Crystal record: RuPI (P-6m2)

RuPI was built from MoPI (P-6m2; itself made from MoTe2 by substitution) by replacing Mo by Ru.

How was it computed?
Structure relaxed by rev-vdW-DF2 in the program VASP.

Computing times, on virtual CPUs of a shared server
Method | k-points | One run
rev-vdW-DF2 (VASP) | 12×12×3 | 1.7 min on 2 CPUs
r2SCAN+rVV10 (VASP) | 12×12×3 | 4.1 min on 2 CPUs
One run is the wall time to compute the 6-atom cell from scratch, at fixed geometry with those k-points, plus any analysis of its bands, orbitals and charges, which differs between methods.

A machine-learned potential finds that this structure, once disturbed, distorts and gains at least 204 meV per atom. The density of states is a broadened average over interpolated bands, and can be 20% or more from the value at the Fermi level itself. The formation energy's elemental references include the I2 molecule and orthorhombic P.

Where are the atoms?
The crystal is hexagonal (P-6m2). Its primitive cell in fractional coordinates:
a, b, c = 3.509, 3.509, 11.921 Å; α, β, γ = 90°, 90°, 120°
P 0 0 0.3931
P 0 0 0.6069
Ru 0 0 0
Ru 0.3333 0.6667 0.5
I 0.3333 0.6667 0.8462
I 0.3333 0.6667 0.1538

What does the calculation predict?
Property | rev-vdW-DF2
Formation energy (eV/atom) | 0.158
Volume per atom (Å³) | 21.18
Density of states at E_F (states/eV per atom) | 1.18

It has no band gap in rev-vdW-DF2, and the states at the Fermi level are mainly Ru d.

What is known of its stability?
In rev-vdW-DF2 it is unstable against its elements.